BaSrPb4 (P21/m)

This crystal was built from BaSi2 (P-3m1) by replacing Si by Pb, then making a 2 + 2 superlattice of Ba and Sr (10-10) planes.

Structure relaxed by r2SCAN in the program VASP. Relaxed separately: PBEsol (GPAW), the machine-learned potential PET-OMAD-S and the hybrid HSE06 (VASP).

Computing times, on virtual CPUs of a shared Intel Xeon server
Method | k-points | One run
r2SCAN (VASP) | 5×5×2 | not given
PBEsol (GPAW) | 5×5×2 | 4.8 min on 4 CPUs
MS2 (GPAW) | 5×5×2 | 29 min on 8 CPUs
HSE06 (VASP) | 3×3×1 | not given
HSE12s (VASP) | 3×3×1 | not given
PET-OMAD-S | n/a | under 1 s on 1 CPU
One run is the wall time to compute the 12-atom cell from scratch, at fixed geometry with those k-points, plus any analysis of its bands, orbitals and charges, which differs between methods. Semilocal runs correct the energies, forces and stresses of HSE06 (VASP) and HSE12s (VASP) for a coarse k-mesh, and a single run's time leaves them out.

The crystal is monoclinic (P21/m). Its primitive cell in extended XYZ format, in Å:
12
Lattice="4.9087 0 0 0 5.3693 0.0401 0 0.1424 16.6335" pbc="T T T"
Pb 2.454 3.386 1.456
Pb 2.454 3.417 9.713
Pb 0 3.47 5.44
Pb 0 3.346 13.982
Pb 0 2.019 2.742
Pb 0 2.131 11.119
Pb 2.454 2.201 6.85
Pb 2.454 2.078 15.392
Sr 0 5.288 0.072
Sr 2.454 0.117 4.126
Ba 0 0.121 8.25
Ba 2.454 5.427 12.582

At 0 K, PBEsol finds no imaginary vibration at the zone centre.

Property | r2SCAN | PBEsol | PET-OMAD-S | HSE06
Formation energy (eV/atom) | −0.591 | −0.455 | −0.431 | −0.500
Volume per atom (Å³) | 36.53 | 35.13 | 35.17 | 36.47
Bulk modulus (GPa) | 33 | 33 | 30 | n/a
Shear modulus (GPa) | 17 | 15 | 12 | n/a
Debye temperature from elasticity (K) | 145 | 136 | 124 | n/a

It has no band gap in r2SCAN.